Relaxed structures: TiGeSi

Films of TiGeSi with (100) faces were cut to different thicknesses. Each has the bulk's composition, and bare surfaces. Indices refer to the conventional cell of the ordered crystal (Fdd2). The in-plane lattice was held at the bulk's, and all atoms relaxed.

The (100) surface of TiGeSi (Fdd2), 3.7 Å film, relaxed in PBEsol:
9
Lattice="6.0012 0.0018 0 -0.1848 5.9984 0 0 0 15.4376" pbc="T T F"
Ge 3.379 3.438 6.327
Ti 1.52 1.486 6.663
Si 5.798 5.523 6.847
Ti 4.311 1.352 7.719
Ge 0.08 3.177 7.719
Si 2.338 5.506 7.719
Si 2.432 2.967 8.591
Ti 4.347 4.566 8.775
Ge 0.423 0.484 9.11

The (100) surface of TiGeSi (Fdd2), 4.9 Å film, relaxed in PBEsol:
12
Lattice="6.0012 0.0018 0 -0.1848 5.9984 0 0 0 16.6564" pbc="T T F"
Ge -0.086 3.363 6.702
Ge 2.917 3.365 6.703
Si 2.807 5.633 6.971
Si 5.808 5.633 6.968
Ti 1.454 1.504 7.707
Ti 4.457 1.503 7.71
Ti 1.362 4.503 8.949
Ti 4.364 4.502 8.946
Si 2.9 2.634 9.686
Si 5.901 2.633 9.688
Ge 0.006 0.364 9.954
Ge 3.009 0.366 9.953

The (100) surface of TiGeSi (Fdd2), 6.1 Å film, relaxed in PBEsol:
15
Lattice="6.0012 0.0018 0 -0.1848 5.9984 0 0 0 17.8752" pbc="T T F"
Ge 3.334 3.6 6.386
Ti 1.497 1.508 6.611
Si 5.071 5.466 6.561
Ge 0.347 3.517 7.602
Si 2.464 5.599 7.659
Ti 4.447 1.561 7.803
Ge 0.479 0.494 8.938
Si 2.427 2.504 8.938
Ti 4.303 4.439 8.938
Ti 1.422 4.494 10.072
Si 5.519 2.637 10.216
Ge 3.505 0.456 10.274
Ti 1.461 1.543 11.264
Si 5.306 5.239 11.314
Ge 3.494 3.444 11.49
